Relaxed structures: TaWMo2Co12

In TaWMo2Co12, one Mo atom in 6 was replaced by V, Nb or Re. All runs used one cell of 48 atoms, in which the atoms and the lattice relaxed.

V substituting for Mo in TaWMo2Co12 (P-6m2), 1 in 6, spin-polarized, relaxed in r2SCAN (doubtful):
{"group": "P31m", "cell": {"a": 8.781, "c": 8.166}, "sites": [["Co", "3c", 0, 0.169, 0.4988], ["Co", "3c", 0, 0.1704, 0.0016], ["Co", "3c", 0, 0.493, 0.2531], ["Co", "3c", 0, 0.4935, 0.7468], ["Co", "6d", 0.1602, 0.3318, 0.2531], ["Co", "6d", 0.1603, 0.3329, 0.7468], ["Co", "6d", 0.162, 0.4952, 0.0001], ["Co", "6d", 0.1632, 0.4964, 0.5], ["Mo", "1a", 0, 0, 0.7519], ["Mo", "2b", "1/3", "2/3", 0.2486], ["Mo", "2b", "1/3", "2/3", 0.7515], ["Ta", "3c", 0, 0.6666, 0.9999], ["V", "1a", 0, 0, 0.2483], ["W", "3c", 0, 0.6668, 0.4998]]}

V substituting for Mo in TaWMo2Co12 (P-6m2), 1 in 6, spin-polarized, relaxed in PBEsol:
{"group": "P31m", "cell": {"a": 8.742, "c": 8.089}, "sites": [["Co", "3c", 0, 0.1695, 0.4987], ["Co", "3c", 0, 0.1705, 0.0016], ["Co", "3c", 0, 0.4924, 0.253], ["Co", "3c", 0, 0.4926, 0.7469], ["Co", "6d", 0.1589, 0.3314, 0.253], ["Co", "6d", 0.1591, 0.333, 0.747], ["Co", "6d", 0.1612, 0.4942, 0.0001], ["Co", "6d", 0.1621, 0.4951, 0.4999], ["Mo", "1a", 0, 0, 0.7519], ["Mo", "2b", "1/3", "2/3", 0.2485], ["Mo", "2b", "1/3", "2/3", 0.7516], ["Ta", "3c", 0, 0.6668, 0.0001], ["V", "1a", 0, 0, 0.2483], ["W", "3c", 0, 0.6668, 0.4997]]}

Nb substituting for Mo in TaWMo2Co12 (P-6m2), 1 in 6, spin-polarized, relaxed in r2SCAN:
{"group": "P31m", "cell": {"a": 8.801, "c": 8.183}, "sites": [["Co", "3c", 0, 0.5057, 0.7467], ["Co", "3c", 0, 0.506, 0.2532], ["Co", "3c", 0, 0.826, 0.0027], ["Co", "3c", 0, 0.8274, 0.4976], ["Co", "6d", 0.161, 0.827, 0.2532], ["Co", "6d", 0.1614, 0.8253, 0.7469], ["Co", "6d", 0.1621, 0.666, 0.0002], ["Co", "6d", 0.1633, 0.6659, 0.4996], ["Mo", "1a", 0, 0, 0.2484], ["Mo", "2b", "1/3", "2/3", 0.2485], ["Mo", "2b", "1/3", "2/3", 0.7515], ["Nb", "1a", 0, 0, 0.7514], ["Ta", "3c", 0, 0.3327, 0.9997], ["W", "3c", 0, 0.3326, 0.5004]]}

Nb substituting for Mo in TaWMo2Co12 (P-6m2), 1 in 6, spin-polarized, relaxed in PBEsol:
{"group": "P31m", "cell": {"a": 8.764, "c": 8.11}, "sites": [["Co", "3c", 0, 0.5064, 0.7469], ["Co", "3c", 0, 0.5068, 0.253], ["Co", "3c", 0, 0.8255, 0.0026], ["Co", "3c", 0, 0.8263, 0.4978], ["Co", "6d", 0.1599, 0.8257, 0.253], ["Co", "6d", 0.1605, 0.8241, 0.747], ["Co", "6d", 0.1614, 0.6659, 0.0003], ["Co", "6d", 0.1623, 0.6658, 0.4995], ["Mo", "1a", 0, 0, 0.2484], ["Mo", "2b", "1/3", "2/3", 0.2484], ["Mo", "2b", "1/3", "2/3", 0.7516], ["Nb", "1a", 0, 0, 0.7514], ["Ta", "3c", 0, 0.3324, 0.9996], ["W", "3c", 0, 0.3323, 0.5005]]}

Re substituting for Mo in TaWMo2Co12 (P-6m2), 1 in 6, spin-polarized, relaxed in r2SCAN:
{"group": "P31m", "cell": {"a": 8.775, "c": 8.217}, "sites": [["Co", "3c", 0, 0.5058, 0.2539], ["Co", "3c", 0, 0.5059, 0.7462], ["Co", "3c", 0, 0.8311, 0.9984], ["Co", "3c", 0, 0.8318, 0.5014], ["Co", "6d", 0.1606, 0.8286, 0.7462], ["Co", "6d", 0.1607, 0.8277, 0.2538], ["Co", "6d", 0.1625, 0.6671, 0], ["Co", "6d", 0.1633, 0.6671, 0.5002], ["Mo", "1a", 0, 0, 0.2487], ["Mo", "2b", "1/3", "2/3", 0.2487], ["Mo", "2b", "1/3", "2/3", 0.7514], ["Re", "1a", 0, 0, 0.7514], ["Ta", "3c", 0, 0.3339, 0.0003], ["W", "3c", 0, 0.334, 0.4995]]}

Re substituting for Mo in TaWMo2Co12 (P-6m2), 1 in 6, spin-polarized, relaxed in PBEsol:
{"group": "P31m", "cell": {"a": 8.753, "c": 8.097}, "sites": [["Co", "3c", 0, 0.5074, 0.2532], ["Co", "3c", 0, 0.5076, 0.7469], ["Co", "3c", 0, 0.8297, 0.9986], ["Co", "3c", 0, 0.8308, 0.5012], ["Co", "6d", 0.1591, 0.8275, 0.7469], ["Co", "6d", 0.1593, 0.8265, 0.2532], ["Co", "6d", 0.1616, 0.6672, 0.9998], ["Co", "6d", 0.1627, 0.6672, 0.5003], ["Mo", "1a", 0, 0, 0.2484], ["Mo", "2b", "1/3", "2/3", 0.2484], ["Mo", "2b", "1/3", "2/3", 0.7517], ["Re", "1a", 0, 0, 0.7517], ["Ta", "3c", 0, 0.3342, 0.0005], ["W", "3c", 0, 0.3344, 0.4994]]}
